Computed properties of MgGeF4 (P1)

The starting structure is a calculated one from the Alexandria database (agm002148076).

Method
Our DFT code relaxed the cell in rVV10, with our DFT code's soft PAW datasets, plane waves to 420 eV, Gaussian smearing of 0.02 eV. That geometry also served for the hybrid HSE06 (VASP), r2SCAN+rVV10 (VASP) and the hybrid HSEsol (our DFT code).

Computing times, on virtual CPUs of a shared AMD EPYC server
Method | k-points | One run
rVV10 (our DFT code) | 6×5×4 | 1.7 min on 1 CPU
r2SCAN+rVV10 (VASP) | 6×5×4 | not given
HSEsol (our DFT code) | 3×3×2 | 70 s on 1 CPU
HSE06 (VASP) | 3×3×2 | not given
One run is the wall time to compute the 12-atom cell from scratch, at fixed geometry with those k-points, plus any analysis of its bands, orbitals and charges, which differs between methods. Semilocal runs correct the energies, forces and stresses of HSEsol (our DFT code) and HSE06 (VASP) for a coarse k-mesh, and a single run's time leaves them out.

The relaxed crystal lies within 0.1 Å of the higher symmetry C2. In a test of crystals so near a higher symmetry, about one in twenty had stopped over 1 meV per atom short of its minimum. HSEsol is HSE06's screened hybrid on PBEsol in place of PBE. The HSE06 k-mesh is coarse, which can put its gap about 0.05 eV off. The geometry comes from the rVV10 functional, which tends to make lattice constants too large, by up to about 3%.

Structure
The crystal is triclinic, P1 (No. 1), with a = 4.783 Å, b = 5.611 Å, c = 7.213 Å, α = 112.7°, β = 108.3°, γ = 90.0°. Its sites are F (0.816, 0.291, 0.132), (0.798, 0.798, 0.120), (0.641, 0.855, 0.730), (0.531, 0.381, 0.707), (0.473, 0.673, 0.296), (0.360, 0.123, 0.272), (0.205, 0.680, 0.881), (0.186, 0.163, 0.871); Mg (0.001, 0.996, 0.001), (0.501, 0.449, 0.001); Ge (0.717, 0.006, 0.399), (0.286, 0.609, 0.602). Mg has 6 F at 1.92 to 2.13 Å; Ge has 3 F at 1.91 to 2.06 Å.

Stability
At 0 K, rVV10 finds no imaginary vibration at the zone centre.

Properties
Property | Method and value
Band gap (eV) | rVV10 gives 4.57, HSE06 gives 5.82, r2SCAN+rVV10 gives 4.96, HSEsol gives 5.75
Formation energy (eV/atom) | rVV10 gives −2.924
Volume per atom (Å³) | rVV10 gives 13.99
Bulk modulus (GPa) | rVV10 gives 29
Harmonic-mean hole mass (m_e) | rVV10 gives 3.02
Shear modulus (GPa) | rVV10 gives 12

In rVV10 the gap is nearly direct; the valence edge is mainly Ge s and F p; the conduction edge is mainly Ge p.